Trigonal Mg2Sc2Rh3 from first principles

Mg2Sc2Rh3 was modelled from Mg2Sc2Pt3 (R-3m) by replacing Pt by Rh.

We optimised the atoms and lattice with plane-wave r2SCAN in our DFT code, keeping the symmetry. We then ran the hybrid HSE06 (our DFT code) on the result. For comparison we relaxed it with PBEsol (our DFT code).

Computing times, on virtual CPUs of a shared AMD EPYC server
Method | k-points | One run
r2SCAN (our DFT code) | 10×10×10 | 93 s on 1 CPU
PBEsol (our DFT code) | 10×10×10 | 68 s on 1 CPU
rSCAN (VASP) | 10×10×10 | not given
OFR2 (VASP) | 10×10×10 | not given
HSE06 (our DFT code) | 8×8×8 | 54 s on 8 CPUs
HSE12 (our DFT code) | 8×8×8 | 59 s on 8 CPUs
One run is the wall time to compute the 7-atom cell from scratch, at fixed geometry with those k-points, plus any analysis of its bands, orbitals and charges, which differs between methods.

The resistivity is only the part that phonons cause in a perfect, ordered crystal, by the Boltzmann equation with harmonic phonons and no thermal expansion. In tests, half of 74 compounds measured 1.1 to 2 times r2SCAN's value, or 1.2 to 2.1 times PBEsol's, in part from their defects. A quarter measured more, carbides often several times as much, and a few about a third less than was computed. The mean over directions is the inverse of the mean conductivity, and is near a polycrystal's value. HSE06 tends to make a metal's bands too wide and its moments too large, so a GGA is often nearer to measurement. The density of states is a broadened average over interpolated bands, and can be 20% or more from the value at the Fermi level itself.

Property | r2SCAN | HSE06 | PBEsol
Formation energy (eV/atom) | −0.711 | n/a | −0.639
Volume per atom (Å³) | 17.78 | n/a | 17.49
Resistivity from phonons at 300 K (mean over directions), in μΩ cm | 12.4 | n/a | 11.8
Bulk modulus (GPa) | n/a | n/a | 101
Density of states at E_F (states/eV per atom) | 0.42 | 0.33 | 0.44
Shear modulus (GPa) | n/a | n/a | 40

It has no band gap in r2SCAN. It has none in HSE06 or HSE12 either.

At 0 K, r2SCAN finds no imaginary vibration in a supercell of 448 atoms.

The crystal is trigonal (R-3m). Its primitive cell in extended XYZ format, in Å:
7
Lattice="-2.2486 3.8947 0 2.2486 3.8947 0 -2.2486 -1.2982 -7.107" pbc="T T T"
Mg 0 2.596 -4.338
Mg -2.249 3.895 -2.769
Sc -2.249 1.298 -6.098
Sc 0 5.193 -1.009
Rh 0 0 0
Rh 0 2.596 -1.655
Rh -2.249 3.895 -5.452